Trigonal Pb3Sn2S4Se from first principles

The starting structure is that of PbS (Fm-3m), with 1/5 of the S replaced by Se and 2/5 of the Pb replaced by Sn in one ordered arrangement.

Structure relaxed by PBE in the program VASP. Also run on that structure: r2SCAN (VASP). Relaxed separately: the machine-learned potential PET-MAD-S 1.6.

Computing times, on virtual CPUs of a shared server
Method | k-points | One run
PBE (VASP) | 7×7×7 | 7.5 min on 1 CPU
r2SCAN (VASP) | 7×7×7 | 8.1 min on 2 CPUs
PET-MAD-S 1.6 | n/a | under 1 s on 1 CPU
One run is the wall time to compute the 10-atom cell from scratch, at fixed geometry with those k-points, plus any analysis of its bands, orbitals and charges, which differs between methods.

Spin-orbit coupling is left out of the properties listed below, though the crystal holds Pb. The formation energy's elemental references include the S8 molecule.

The crystal is trigonal (R3m). Its primitive cell in extended XYZ format, in Å:
10
Lattice="2.1162 3.6653 0 -2.1162 3.6653 0 0 -2.4435 17.3036" pbc="T T T"
S 0 0 15.625
S 0 4.887 12.134
S 0 0 5.096
S 0 4.887 1.816
Se 0 2.444 8.722
Sn 0 0 10.447
Sn 0 2.444 3.401
Pb 0 0 0.007
Pb 0 2.444 13.83
Pb 0 4.887 6.786

At 0 K, PET-MAD-S 1.6 finds it unstable, with imaginary vibration in a supercell of 40 atoms (down to 53i cm⁻¹).

Property | Method and value
Band gap (eV) | PBE gives 0.11, r2SCAN gives 0.29
Formation energy (eV/atom) | PBE gives −0.489, PET-MAD-S 1.6 gives −0.586
Volume per atom (Å³) | PBE gives 26.84, PET-MAD-S 1.6 gives 26.52
Bulk modulus (GPa) | PET-MAD-S 1.6 gives 54

The PBE gap is so narrow that the bands may be crossed or inverted.